Orthorhombic Ti3Au2NiInAl2 from first principles

This crystal was modelled from Ti3Ir2NiInAl2 (Amm2) by replacing Ir by Au.

Structure relaxed by r2SCAN in our DFT code. Also run on that structure: LDA (Quantum ESPRESSO). Relaxed separately: the hybrid HSE06 (our DFT code) and PBEsol (our DFT code).

Computing times, on virtual CPUs of a shared AMD EPYC server
Method | k-points | One run
r2SCAN (our DFT code) | 11×6×6 | 2.4 min on 1 CPU
r2SCAN (VASP) | 11×6×6 | not given
PBEsol (our DFT code) | 11×6×6 | 97 s on 1 CPU
LDA (Quantum ESPRESSO) | 11×6×6 | not given
r2SCAN (our DFT code, second run) | 11×6×6 | 83 s on 1 CPU
HSE06 (our DFT code) | 10×6×6 | 2 min on 8 CPUs
One run is the wall time to compute the 9-atom cell from scratch, at fixed geometry with those k-points, plus any analysis of its bands, orbitals and charges, which differs between methods.

A machine-learned potential finds that this structure, once disturbed, distorts and gains at least 6 meV per atom. The properties listed below are for a state with no moment on Ni. HSE06 tends to make a metal's bands too wide and its moments too large, so a GGA is often nearer to measurement. The density of states is a broadened average over interpolated bands, and can be 20% or more from the value at the Fermi level itself.

The crystal is orthorhombic (Amm2). Its primitive cell in extended XYZ format, in Å:
9
Lattice="3.1708 0 0 0 6.3465 3.6319 0 -6.3465 3.6319" pbc="T T T"
Al 1.585 1.677 5.435
Al 1.585 -1.677 5.435
Ti 0 0 7.178
Ti 0 2.412 3.127
Ti 0 -2.412 3.127
Ni 0 0 4.657
In 1.585 0 2.601
Au 1.585 -4.196 4.444
Au 1.585 4.196 4.444

Property | Method and value
Formation energy (eV/atom) | r2SCAN gives −0.481, HSE06 gives −0.469, PBEsol gives −0.473
Volume per atom (Å³) | r2SCAN gives 16.24, HSE06 gives 16.13, PBEsol gives 15.97
Bulk modulus (GPa) | PBEsol gives 141
Density of states at E_F (states/eV per atom) | r2SCAN gives 0.73, HSE06 gives 0.41, PBEsol gives 0.83, LDA gives 0.85
Shear modulus (GPa) | PBEsol gives 55
Debye temperature from elasticity (K) | PBEsol gives 331
Highest phonon at Γ (cm⁻¹) | PBEsol gives 311

It has no band gap in r2SCAN, and the states at the Fermi level are mainly Ti d. It has none in HSE06 either. The machine-learned potential SevenNet-l3i5 has no result, as it relaxes the crystal to another structure.

At 0 K, PBEsol finds no imaginary vibration at the zone centre.